Relaxed structures: CrFe5Al4

Films of CrFe5Al4 were cut with (110) or (101) faces. Each has the bulk's composition, and bare surfaces. Indices refer to the conventional cell of the ordered crystal (P4/mmm). On the cubic axes of the simpler crystal in which Al and Cr aren't told apart, (110) is of the type {110} and (101) is of the type {510}. The in-plane lattice was held at the bulk's, and all atoms relaxed.

The (110) surface of CrFe5Al4 (P4/mmm), 8.0 Å film, spin-polarized, relaxed in PBEsol (doubtful):
40
Lattice="14.2615 0 0 0 3.9755 0 0 0 18.9633" pbc="T T F"
Al 5.675 1.988 6.232
Al 8.587 1.988 6.232
Al 2.732 1.988 6.276
Al 11.53 1.988 6.276
Cr 0 1.988 6.489
Fe 1.304 0 6.616
Fe 4.246 0 6.588
Fe 7.131 0 6.625
Fe 10.015 0 6.588
Fe 12.958 0 6.616
Fe 4.241 1.988 8.335
Fe 7.131 1.988 8.289
Fe 10.02 1.988 8.335
Fe 1.306 1.988 8.448
Fe 12.955 1.988 8.448
Cr 0 0 8.477
Al 2.817 0 8.558
Al 5.678 0 8.604
Al 8.583 0 8.604
Al 11.444 0 8.558
Al 2.817 1.988 10.406
Al 5.678 1.988 10.36
Al 8.583 1.988 10.36
Al 11.444 1.988 10.406
Fe 1.306 0 10.515
Fe 12.955 0 10.515
Cr 0 1.988 10.486
Fe 4.241 0 10.628
Fe 10.02 0 10.628
Fe 7.131 0 10.674
Fe 1.304 1.988 12.347
Fe 7.131 1.988 12.339
Fe 12.958 1.988 12.347
Fe 4.246 1.988 12.375
Fe 10.015 1.988 12.375
Cr 0 0 12.475
Al 2.732 0 12.688
Al 5.675 0 12.732
Al 8.587 0 12.732
Al 11.53 0 12.688

The (110) surface of CrFe5Al4 (P4/mmm), 8.0 Å film, spin-polarized, relaxed in r2SCAN (doubtful):
40
Lattice="14.577 0 0 0 4.013 0 0 0 18.9633" pbc="T T F"
Al 5.91 2.007 5.56
Al 8.667 2.007 5.56
Al 3.057 2.007 5.891
Al 11.52 2.007 5.891
Fe 4.638 0 6.434
Fe 7.289 0 6.365
Fe 9.939 0 6.434
Cr 0 2.007 6.415
Fe 1.967 0 6.761
Fe 12.61 0 6.761
Fe 7.289 2.007 7.83
Fe 4.718 2.007 7.871
Fe 9.859 2.007 7.871
Cr 0 0 8.416
Fe 1.771 2.007 8.394
Fe 12.806 2.007 8.394
Al 3.357 0 8.673
Al 5.984 0 8.66
Al 8.593 0 8.66
Al 11.22 0 8.673
Al 3.357 2.007 10.291
Al 5.984 2.007 10.304
Al 8.593 2.007 10.304
Al 11.22 2.007 10.291
Cr 0 2.007 10.548
Fe 1.771 0 10.569
Fe 12.806 0 10.569
Fe 4.718 0 11.092
Fe 7.289 0 11.134
Fe 9.859 0 11.092
Fe 1.967 2.007 12.203
Fe 12.61 2.007 12.203
Cr 0 0 12.548
Fe 4.638 2.007 12.529
Fe 9.939 2.007 12.529
Fe 7.289 2.007 12.598
Al 3.057 0 13.072
Al 11.52 0 13.072
Al 5.91 0 13.403
Al 8.667 0 13.403

The (101) surface of CrFe5Al4 (P4/mmm), 11.0 Å film, spin-polarized, relaxed in PBEsol (doubtful):
40
Lattice="14.5359 0 0 0 2.8111 0 0 0 23.5191" pbc="T T F"
Al 8.34 0 6.53
Fe 0.9 1.406 6.622
Fe 4.186 1.406 6.922
Al 11.303 0 7.143
Fe 6.531 1.406 7.417
Cr 14.109 0 7.716
Fe 9.59 1.406 8.007
Al 2.338 0 8.126
Al 5.033 0 8.807
Fe 12.438 1.406 8.782
Al 7.857 0 9.171
Fe 0.513 1.406 9.308
Al 10.622 0 9.775
Fe 3.345 1.406 9.827
Cr 13.462 0 10.443
Fe 6.229 1.406 10.375
Fe 8.958 1.406 10.864
Al 1.753 0 10.982
Al 4.504 0 11.475
Fe 11.837 1.406 11.476
Al 7.313 0 12.044
Fe 14.516 1.406 12.043
Al 10.064 0 12.537
Fe 2.86 1.406 12.655
Cr 12.892 0 13.076
Fe 5.589 1.406 13.144
Al 1.196 0 13.744
Fe 8.473 1.406 13.692
Fe 11.304 1.406 14.211
Al 3.961 0 14.348
Al 6.784 0 14.712
Fe 13.915 1.406 14.737
Al 9.479 0 15.393
Fe 2.227 1.406 15.512
Cr 12.245 0 15.803
Fe 5.287 1.406 16.103
Al 0.514 0 16.376
Fe 7.631 1.406 16.597
Fe 10.917 1.406 16.897
Al 3.478 0 16.989
